InAg3Li4S4 (P-43m)

This crystal was built from NaLiS (F-43m; itself made from Li2S by substitution) by replacing 75% of the Na by Ag in an ordered pattern, then replacing Na by In.

How was it computed?
We optimised the atoms and lattice with plane-wave PBE in VASP, keeping the symmetry. We then ran the hybrid HSE06@PBE (GPAW) on the result. For comparison we relaxed it with the machine-learned potential MACE-MPA-0 and LDA (GPAW).

Computing times, on virtual CPUs of a shared server
Method | k-points | One run
PBE (VASP) | 4×4×4 | not given
LDA (GPAW) | 4×4×4 | 74 s on 2 CPUs
MS2 (GPAW) | 4×4×4 | 2.5 min on 2 CPUs
HSE06@PBE (GPAW) | 2×2×2 | 55 s on 2 CPUs
MACE-MPA-0 | n/a | under 1 s on 1 CPU
One run is the wall time to compute the 12-atom cell from scratch, at fixed geometry with those k-points, plus any analysis of its bands, orbitals and charges, which differs between methods.

A machine-learned potential finds that this structure, once disturbed, distorts and gains at least 60 meV per atom. The formation energy's elemental references include the S8 molecule. In PBE, the conduction edge lies off the points of symmetry and was only roughly located, which at times puts the electron mass 10% or more off.

Where are the atoms?
The crystal is cubic, P-43m (No. 215), with a = 6.187 Å. Its sites are Li 3d (0, 0, 1/2), 1b (1/2, 1/2, 1/2); Ag 3c (0, 1/2, 1/2); In 1a (0, 0, 0); S 4e (0.267, 0.267, 0.267).

What does the calculation predict?
Property | Method and value
Band gap (eV) | PBE gives 1.03, HSE06@PBE gives 1.54, LDA gives 0.76
Formation energy (eV/atom) | PBE gives −0.605, MACE-MPA-0 gives −0.598, LDA gives −0.662
Volume per atom (Å³) | PBE gives 19.73, MACE-MPA-0 gives 20.04, LDA gives 18.01
Harmonic-mean electron mass (m_e) | PBE gives 0.721, LDA gives 0.539
Harmonic-mean hole mass (m_e) | PBE gives 1.24, LDA gives 1.22
Highest TO phonon at Γ (cm⁻¹) | PBE gives 308, MACE-MPA-0 gives 290, LDA gives 353

In PBE the gap is indirect; the valence edge is mainly S p and In s.

What is known of its stability?
At 0 K, PBE finds it unstable against strain.